Crystal record: MoCr3Al2C2 (P3m1)

MoCr3Al2C2 was derived from TaCr3Al2C2 (P3m1) by replacing Ta by Mo.

r2SCAN: meta-GGA DFT (our DFT code), gave the structure
HSE06: hybrid DFT (our DFT code), relaxed for itself
PBEsol: plane-wave DFT (our DFT code), relaxed for itself

Computing times, on virtual CPUs of a shared AMD EPYC server
Method | k-points | One run
r2SCAN (our DFT code) | 16×16×3 | 1.7 min on 1 CPU
PBEsol (our DFT code) | 16×16×3 | 54 s on 1 CPU
MS-PBEl (VASP) | 16×16×3 | not given
r2SCAN+rVV10 (our DFT code) | 16×16×3 | 63 s on 1 CPU
HSE06 (our DFT code) | 13×13×3 | 1.7 min on 6 CPUs
HSEsol+SOC (our DFT code) | 13×13×3 | 4.4 min on 16 CPUs
One run is the wall time to compute the 8-atom cell from scratch, at fixed geometry with those k-points, plus any analysis of its bands, orbitals and charges, which differs between methods.

The properties listed below are for a state with no moment on Cr. The formation energy's elemental references include diamond-cubic C. HSE06 tends to make a metal's bands too wide and its moments too large, so a GGA is often nearer to measurement. The density of states is a broadened average over interpolated bands, and can be 20% or more from the value at the Fermi level itself.

Trigonal, P3m1 (No. 156), with a = 2.875 Å, c = 12.864 Å
C 1c (2/3, 1/3, 0.4146), 1c (2/3, 1/3, 0.8983)
Al 1a (0, 0, 0.6574), 1b (1/3, 2/3, 0.1725)
Cr 1a (0, 0, 0.3331), 1b (1/3, 2/3, 0.4960), 1b (1/3, 2/3, 0.8194)
Mo 1a (0, 0, 0.9991)

Formation energy (eV/atom): r2SCAN gives −0.106, HSE06 gives 0.206, PBEsol gives −0.216
Volume per atom (Å³): r2SCAN gives 11.51, HSE06 gives 11.27, PBEsol gives 11.38
Bulk modulus (GPa): r2SCAN gives 205, HSE06 gives 219, PBEsol gives 203
Density of states at E_F (states/eV per atom): r2SCAN gives 0.68, HSE06 gives 0.32, PBEsol gives 0.76
Shear modulus (GPa): r2SCAN gives 143, HSE06 gives 156, PBEsol gives 140
Debye temperature from elasticity (K): r2SCAN gives 715, HSE06 gives 745, PBEsol gives 706

It has no band gap in r2SCAN, and the states at the Fermi level are mainly Cr d. It has none in HSE06 or HSEsol+SOC either. The machine-learned potential SevenNet-l3i5 disagrees on the shear modulus, giving 66 GPa.

At 0 K, PBEsol finds no imaginary vibration at the zone centre.